Relaxed structures: Rb2SnBr6

Biaxial strain was applied to Rb2SnBr6 in the (001) plane. Positive strain is tensile. Indices refer to the conventional cell of the ordered crystal (Fm-3m). The atoms and the rest of the lattice relaxed, so that the only stress is the imposed one.

Rb2SnBr6 (Fm-3m), -0.75% biaxial strain in the (001) plane, relaxed in r2SCAN (VASP):
{"group": "I4/mmm", "cell": {"a": 7.546, "c": 10.835}, "sites": [["Br", "4e", 0, 0, 0.2424], ["Br", "8h", 0.2453, 0.2453, 0], ["Rb", "4d", 0, 0.5, 0.25], ["Sn", "2a", 0, 0, 0]]}

Rb2SnBr6 (Fm-3m), -0.75% biaxial strain in the (001) plane, relaxed in PBEsol (VASP):
{"group": "I4/mmm", "cell": {"a": 7.457, "c": 10.709}, "sites": [["Br", "4e", 0, 0, 0.2447], ["Br", "8h", 0.2478, 0.2478, 0], ["Rb", "4d", 0, 0.5, 0.25], ["Sn", "2a", 0, 0, 0]]}

Rb2SnBr6 (Fm-3m), -1.5% biaxial strain in the (001) plane, relaxed in r2SCAN (VASP):
{"group": "I4/mmm", "cell": {"a": 7.489, "c": 10.916}, "sites": [["Br", "4e", 0, 0, 0.241], ["Br", "8h", 0.2468, 0.2468, 0], ["Rb", "4d", 0, 0.5, 0.25], ["Sn", "2a", 0, 0, 0]]}

Rb2SnBr6 (Fm-3m), -1.5% biaxial strain in the (001) plane, relaxed in PBEsol (VASP):
{"group": "I4/mmm", "cell": {"a": 7.401, "c": 10.789}, "sites": [["Br", "4e", 0, 0, 0.2433], ["Br", "8h", 0.2493, 0.2493, 0], ["Rb", "4d", 0, 0.5, 0.25], ["Sn", "2a", 0, 0, 0]]}

Rb2SnBr6 (Fm-3m), -2.25% biaxial strain in the (001) plane, relaxed in r2SCAN (VASP):
{"group": "I4/mmm", "cell": {"a": 7.432, "c": 10.995}, "sites": [["Br", "4e", 0, 0, 0.2397], ["Br", "8h", 0.2483, 0.2483, 0], ["Rb", "4d", 0, 0.5, 0.25], ["Sn", "2a", 0, 0, 0]]}

Rb2SnBr6 (Fm-3m), -2.25% biaxial strain in the (001) plane, relaxed in PBEsol (VASP):
{"group": "I4/mmm", "cell": {"a": 7.345, "c": 10.869}, "sites": [["Br", "4e", 0, 0, 0.2419], ["Br", "8h", 0.2492, 0.2492, 0.5], ["Rb", "4d", 0, 0.5, 0.25], ["Sn", "2a", 0, 0, 0]]}

Rb2SnBr6 (Fm-3m), -2.25% biaxial strain in the (001) plane, other dimensions held, relaxed in r2SCAN (VASP):
{"group": "I4/mmm", "cell": {"a": 7.432, "c": 10.752}, "sites": [["Br", "4e", 0, 0, 0.2438], ["Br", "8h", 0.2483, 0.2483, 0], ["Rb", "4d", 0, 0.5, 0.25], ["Sn", "2a", 0, 0, 0]]}

Rb2SnBr6 (Fm-3m), -2.25% biaxial strain in the (001) plane, other dimensions held, relaxed in PBEsol (VASP):
{"group": "I4/mmm", "cell": {"a": 7.345, "c": 10.626}, "sites": [["Br", "4e", 0, 0, 0.2463], ["Br", "8h", 0.2492, 0.2492, 0.5], ["Rb", "4d", 0, 0.5, 0.25], ["Sn", "2a", 0, 0, 0]]}
